Ti2MoSn (P42/mmc)

Ti2MoSn was built from Ti2VSn (P42/mmc) by replacing V by Mo.

Method
r2SCAN: meta-GGA DFT (our DFT code), gave the structure
HSE06: hybrid DFT (our DFT code), at the r2SCAN geometry
PBEsol: plane-wave DFT (our DFT code), relaxed for itself
PET-OMat-S: machine-learned potential, relaxed for itself

Computing times, on virtual CPUs of a shared AMD EPYC server
Method | k-points | One run
r2SCAN (our DFT code) | 7×5×5 | 89 s on 1 CPU
r2SCAN (VASP) | 7×5×5 | not given
PBEsol (our DFT code) | 7×5×5 | 49 s on 1 CPU
r2SCAN+rVV10 (our DFT code) | 7×5×5 | 52 s on 1 CPU
TM (VASP) | 7×5×5 | not given
HSE06 (our DFT code) | 7×5×5 | 65 s on 12 CPUs
PET-OMat-S | n/a | under 1 s on 1 CPU
One run is the wall time to compute the 16-atom cell from scratch, at fixed geometry with those k-points, plus any analysis of its bands, orbitals and charges, which differs between methods.

HSE06 tends to make a metal's bands too wide and its moments too large, so a GGA is often nearer to measurement. The density of states is a broadened average over interpolated bands, and can be 20% or more from the value at the Fermi level itself.

Structure
The crystal is tetragonal (P42/mmc). Its 16-atom cell in POSCAR format:
Ti2MoSn
1.0
0 0 -5.1776
-5.1534 -5.1534 0
-5.1534 5.1534 0
Ti Mo Sn
8 4 4
Direct
0 0.8739 0.8739
0 0.6261 0.6261
0.5 0.8739 0.1261
0.5 0.6261 0.3739
0 0.3739 0.3739
0 0.1261 0.1261
0.5 0.3739 0.6261
0.5 0.1261 0.8739
0.75 0.5 0
0.25 0.5 0
0.75 0 0.5
0.25 0 0.5
0 0.75 0.25
0.5 0.75 0.75
0 0.25 0.75
0.5 0.25 0.25

Properties
Method | Formation energy (eV/atom) | Volume per atom (Å³) | Density of states within 0.4 eV of E_F (states/eV per atom)
r2SCAN | −0.220 | 17.19 | 1.22
HSE06 | n/a | n/a | 1.02
PBEsol | −0.255 | 16.77 | 1.26
PET-OMat-S | −0.241 | 17.34 | n/a

It has no band gap in r2SCAN, and the states at the Fermi level are mainly Ti d and Mo d. It has none in HSE06 either.

Stability
At 0 K, PBEsol finds it unstable against strain.